Relaxed structures: SnS2

Shear strain was applied to SnS2 between [0001] and [1-100]. The strain is the decrease of the right angle between them, in hundredths of a radian. Only the atoms relaxed in the strained cells.

SnS2 (P63mc), relaxed in PBEsol+D3 (GPAW):
{"group": "P6_3mc", "cell": {"a": 3.634, "c": 11.442}, "sites": [["S", "2a", 0, 0, 0.1288], ["S", "2b", "1/3", "2/3", 0.3713], ["Sn", "2b", "1/3", "2/3", 0.9999]]}

SnS2 (P63mc), +1.8% shear strain between [0001] and [1-100], relaxed in HSE06+D3 (VASP):
{"group": "Cm", "cell": {"a": 6.32, "b": 3.648, "c": 12.17, "beta": 91.03}, "sites": [["S", "2a", 0.0031, 0, 0.1192], ["S", "2a", 0.0047, 0, 0.6191], ["S", "2a", 0.1636, 0.5, 0.3809], ["S", "2a", 0.3287, 0, 0.8809], ["Sn", "2a", 0.1658, 0.5, 0], ["Sn", "2a", 0.3341, 0, 0.5]]}

SnS2 (P63mc), +1.8% shear strain between [0001] and [1-100], relaxed in rVV10 (our DFT code):
{"group": "Cm", "cell": {"a": 6.477, "b": 3.74, "c": 11.728, "beta": 91.03}, "sites": [["S", "2a", 0.0026, 0, 0.6272], ["S", "2a", 0.0045, 0, 0.1271], ["S", "2a", 0.1623, 0.5, 0.373], ["S", "2a", 0.3308, 0, 0.8729], ["Sn", "2a", 0.1675, 0.5, 0.9999], ["Sn", "2a", 0.3323, 0, 0.4999]]}

SnS2 (P63mc), +1.8% shear strain between [0001] and [1-100], relaxed in r2SCAN+D3(BJ) (our DFT code):
{"group": "Cm", "cell": {"a": 6.338, "b": 3.659, "c": 11.921, "beta": 91.03}, "sites": [["S", "2a", 0.0034, 0, 0.6227], ["S", "2a", 0.0041, 0, 0.1226], ["S", "2a", 0.1627, 0.5, 0.3774], ["S", "2a", 0.33, 0, 0.8774], ["Sn", "2a", 0.1669, 0.5, 0], ["Sn", "2a", 0.3329, 0, 0.5]]}

SnS2 (P63mc), +1.8% shear strain between [0001] and [1-100], relaxed in PBEsol+D3 (GPAW):
{"group": "Cm", "cell": {"a": 6.294, "b": 3.634, "c": 11.443, "beta": 91.03}, "sites": [["S", "2a", 0.0028, 0, 0.6289], ["S", "2a", 0.0045, 0, 0.1288], ["S", "2a", 0.1623, 0.5, 0.3713], ["S", "2a", 0.3306, 0, 0.8713], ["Sn", "2a", 0.1674, 0.5, 0.9999], ["Sn", "2a", 0.3324, 0, 0.4999]]}

SnS2 (P63mc), +1.8% shear strain between [0001] and [1-100], relaxed in LDA (CP2K):
{"group": "Cm", "cell": {"a": 6.291, "b": 3.632, "c": 11.311, "beta": 91.03}, "sites": [["S", "2a", 0.0027, 0, 0.6294], ["S", "2a", 0.0045, 0, 0.1293], ["S", "2a", 0.1624, 0.5, 0.3708], ["S", "2a", 0.3306, 0, 0.8707], ["Sn", "2a", 0.1674, 0.5, 0.9998], ["Sn", "2a", 0.3323, 0, 0.4999]]}

SnS2 (P63mc), +3.6% shear strain between [0001] and [1-100], relaxed in HSE06+D3 (VASP):
{"group": "Cm", "cell": {"a": 6.32, "b": 3.648, "c": 12.171, "beta": 92.07}, "sites": [["S", "2a", 0.0056, 0, 0.6191], ["S", "2a", 0.0099, 0, 0.1192], ["S", "2a", 0.1569, 0.5, 0.3808], ["S", "2a", 0.3277, 0, 0.8809], ["Sn", "2a", 0.1687, 0.5, 0], ["Sn", "2a", 0.3312, 0, 0.5]]}

SnS2 (P63mc), +3.6% shear strain between [0001] and [1-100], relaxed in rVV10 (our DFT code):
{"group": "Cm", "cell": {"a": 6.478, "b": 3.74, "c": 11.729, "beta": 92.06}, "sites": [["S", "2a", 0.0048, 0, 0.6273], ["S", "2a", 0.0095, 0, 0.127], ["S", "2a", 0.1576, 0.5, 0.3731], ["S", "2a", 0.3286, 0, 0.8728], ["Sn", "2a", 0.1687, 0.5, 0.9998], ["Sn", "2a", 0.3309, 0, 0.5]]}

SnS2 (P63mc), +3.6% shear strain between [0001] and [1-100], relaxed in r2SCAN+D3(BJ) (our DFT code):
{"group": "Cm", "cell": {"a": 6.339, "b": 3.659, "c": 11.922, "beta": 92.06}, "sites": [["S", "2a", 0.0045, 0, 0.6228], ["S", "2a", 0.0106, 0, 0.1225], ["S", "2a", 0.1563, 0.5, 0.3775], ["S", "2a", 0.3289, 0, 0.8772], ["Sn", "2a", 0.1695, 0.5, 0.9998], ["Sn", "2a", 0.3302, 0, 0.5001]]}

SnS2 (P63mc), +3.6% shear strain between [0001] and [1-100], relaxed in PBEsol+D3 (GPAW):
{"group": "Cm", "cell": {"a": 6.295, "b": 3.634, "c": 11.444, "beta": 92.06}, "sites": [["S", "2a", 0.004, 0, 0.629], ["S", "2a", 0.0107, 0, 0.1287], ["S", "2a", 0.1564, 0.5, 0.3714], ["S", "2a", 0.3293, 0, 0.8711], ["Sn", "2a", 0.1697, 0.5, 0.9997], ["Sn", "2a", 0.3299, 0, 0.5001]]}

SnS2 (P63mc), +3.6% shear strain between [0001] and [1-100], relaxed in LDA (CP2K):
{"group": "Cm", "cell": {"a": 6.291, "b": 3.632, "c": 11.312, "beta": 92.06}, "sites": [["S", "2a", 0.0036, 0, 0.6297], ["S", "2a", 0.011, 0, 0.1291], ["S", "2a", 0.1563, 0.5, 0.3711], ["S", "2a", 0.3297, 0, 0.8705], ["Sn", "2a", 0.17, 0.5, 0.9995], ["Sn", "2a", 0.3295, 0, 0.5001]]}

SnS2 (P63mc), +5.4% shear strain between [0001] and [1-100], relaxed in HSE06+D3 (VASP):
{"group": "Cm", "cell": {"a": 6.322, "b": 3.648, "c": 12.173, "beta": 93.1}, "sites": [["S", "2a", 0.0037, 0, 0.6196], ["S", "2a", 0.0199, 0, 0.1188], ["S", "2a", 0.1471, 0.5, 0.3812], ["S", "2a", 0.3295, 0, 0.8804], ["Sn", "2a", 0.1745, 0.5, 0.9996], ["Sn", "2a", 0.3253, 0, 0.5004]]}

SnS2 (P63mc), +5.4% shear strain between [0001] and [1-100], relaxed in rVV10 (our DFT code):
{"group": "Cm", "cell": {"a": 6.479, "b": 3.74, "c": 11.731, "beta": 93.09}, "sites": [["S", "2a", 0.0036, 0, 0.6278], ["S", "2a", 0.0184, 0, 0.1266], ["S", "2a", 0.1491, 0.5, 0.3735], ["S", "2a", 0.3296, 0, 0.8723], ["Sn", "2a", 0.1735, 0.5, 0.9993], ["Sn", "2a", 0.3258, 0, 0.5005]]}

SnS2 (P63mc), +5.4% shear strain between [0001] and [1-100], relaxed in r2SCAN+D3(BJ) (our DFT code):
{"group": "Cm", "cell": {"a": 6.34, "b": 3.659, "c": 11.924, "beta": 93.1}, "sites": [["S", "2a", 0.0029, 0, 0.6233], ["S", "2a", 0.0201, 0, 0.122], ["S", "2a", 0.1471, 0.5, 0.378], ["S", "2a", 0.3303, 0, 0.8767], ["Sn", "2a", 0.1749, 0.5, 0.9993], ["Sn", "2a", 0.3247, 0, 0.5006]]}

SnS2 (P63mc), +5.4% shear strain between [0001] and [1-100], relaxed in PBEsol+D3 (GPAW):
{"group": "Cm", "cell": {"a": 6.296, "b": 3.634, "c": 11.446, "beta": 93.09}, "sites": [["S", "2a", 0.0027, 0, 0.6296], ["S", "2a", 0.0199, 0, 0.1282], ["S", "2a", 0.1477, 0.5, 0.3719], ["S", "2a", 0.3304, 0, 0.8705], ["Sn", "2a", 0.1747, 0.5, 0.9992], ["Sn", "2a", 0.3247, 0, 0.5006]]}

SnS2 (P63mc), +5.4% shear strain between [0001] and [1-100], relaxed in LDA (CP2K):
{"group": "Cm", "cell": {"a": 6.293, "b": 3.632, "c": 11.315, "beta": 93.09}, "sites": [["S", "2a", 0.0017, 0, 0.6304], ["S", "2a", 0.0207, 0, 0.1284], ["S", "2a", 0.147, 0.5, 0.3718], ["S", "2a", 0.3313, 0, 0.8697], ["Sn", "2a", 0.1756, 0.5, 0.9988], ["Sn", "2a", 0.3237, 0, 0.5008]]}
